Relaxed structures: Sc3InN4

Hydrostatic pressure was applied to Sc3InN4. The atoms and the lattice relaxed at each pressure.

Sc3InN4 (Pm-3m), relaxed in r2SCAN (VASP):
{"group": "Pm-3m", "cell": {"a": 4.554}, "sites": [["In", "1a", 0, 0, 0], ["N", "1b", 0.5, 0.5, 0.5], ["N", "3d", 0, 0, 0.5], ["Sc", "3c", 0, 0.5, 0.5]]}

Sc3InN4 (Pm-3m), relaxed in OFR2 (VASP):
{"group": "Pm-3m", "cell": {"a": 4.534}, "sites": [["In", "1a", 0, 0, 0], ["N", "1b", 0.5, 0.5, 0.5], ["N", "3d", 0, 0, 0.5], ["Sc", "3c", 0, 0.5, 0.5]]}

Sc3InN4 (Pm-3m), at 1.5 GPa, relaxed in r2SCAN (VASP):
{"group": "Pm-3m", "cell": {"a": 4.543}, "sites": [["In", "1a", 0, 0, 0], ["N", "1b", 0.5, 0.5, 0.5], ["N", "3d", 0, 0, 0.5], ["Sc", "3c", 0, 0.5, 0.5]]}

Sc3InN4 (Pm-3m), at 1.5 GPa, relaxed in PBEsol (Quantum ESPRESSO):
{"group": "Pm-3m", "cell": {"a": 4.506}, "sites": [["In", "1a", 0, 0, 0], ["N", "1b", 0.5, 0.5, 0.5], ["N", "3d", 0, 0, 0.5], ["Sc", "3c", 0, 0.5, 0.5]]}

Sc3InN4 (Pm-3m), at 1.5 GPa, relaxed in OFR2 (VASP):
{"group": "Pm-3m", "cell": {"a": 4.523}, "sites": [["In", "1a", 0, 0, 0], ["N", "1b", 0.5, 0.5, 0.5], ["N", "3d", 0, 0, 0.5], ["Sc", "3c", 0, 0.5, 0.5]]}

Sc3InN4 (Pm-3m), at 1.5 GPa, relaxed in LDA (SIESTA):
{"group": "Pm-3m", "cell": {"a": 4.48}, "sites": [["In", "1a", 0, 0, 0], ["N", "1b", 0.5, 0.5, 0.5], ["N", "3d", 0, 0, 0.5], ["Sc", "3c", 0, 0.5, 0.5]]}

Sc3InN4 (Pm-3m), at 3 GPa, relaxed in r2SCAN (VASP):
{"group": "Pm-3m", "cell": {"a": 4.532}, "sites": [["In", "1a", 0, 0, 0], ["N", "1b", 0.5, 0.5, 0.5], ["N", "3d", 0, 0, 0.5], ["Sc", "3c", 0, 0.5, 0.5]]}

Sc3InN4 (Pm-3m), at 3 GPa, relaxed in PBEsol (Quantum ESPRESSO):
{"group": "Pm-3m", "cell": {"a": 4.495}, "sites": [["In", "1a", 0, 0, 0], ["N", "1b", 0.5, 0.5, 0.5], ["N", "3d", 0, 0, 0.5], ["Sc", "3c", 0, 0.5, 0.5]]}

Sc3InN4 (Pm-3m), at 3 GPa, relaxed in OFR2 (VASP):
{"group": "Pm-3m", "cell": {"a": 4.513}, "sites": [["In", "1a", 0, 0, 0], ["N", "1b", 0.5, 0.5, 0.5], ["N", "3d", 0, 0, 0.5], ["Sc", "3c", 0, 0.5, 0.5]]}

Sc3InN4 (Pm-3m), at 3 GPa, relaxed in LDA (SIESTA):
{"group": "Pm-3m", "cell": {"a": 4.47}, "sites": [["In", "1a", 0, 0, 0], ["N", "1b", 0.5, 0.5, 0.5], ["N", "3d", 0, 0, 0.5], ["Sc", "3c", 0, 0.5, 0.5]]}

Sc3InN4 (Pm-3m), at 6 GPa, relaxed in r2SCAN (VASP):
{"group": "Pm-3m", "cell": {"a": 4.512}, "sites": [["In", "1a", 0, 0, 0], ["N", "1b", 0.5, 0.5, 0.5], ["N", "3d", 0, 0, 0.5], ["Sc", "3c", 0, 0.5, 0.5]]}

Sc3InN4 (Pm-3m), at 6 GPa, relaxed in PBEsol (Quantum ESPRESSO):
{"group": "Pm-3m", "cell": {"a": 4.475}, "sites": [["In", "1a", 0, 0, 0], ["N", "1b", 0.5, 0.5, 0.5], ["N", "3d", 0, 0, 0.5], ["Sc", "3c", 0, 0.5, 0.5]]}

Sc3InN4 (Pm-3m), at 6 GPa, relaxed in OFR2 (VASP):
{"group": "Pm-3m", "cell": {"a": 4.493}, "sites": [["In", "1a", 0, 0, 0], ["N", "1b", 0.5, 0.5, 0.5], ["N", "3d", 0, 0, 0.5], ["Sc", "3c", 0, 0.5, 0.5]]}

Sc3InN4 (Pm-3m), at 6 GPa, relaxed in LDA (SIESTA):
{"group": "Pm-3m", "cell": {"a": 4.45}, "sites": [["In", "1a", 0, 0, 0], ["N", "1b", 0.5, 0.5, 0.5], ["N", "3d", 0, 0, 0.5], ["Sc", "3c", 0, 0.5, 0.5]]}
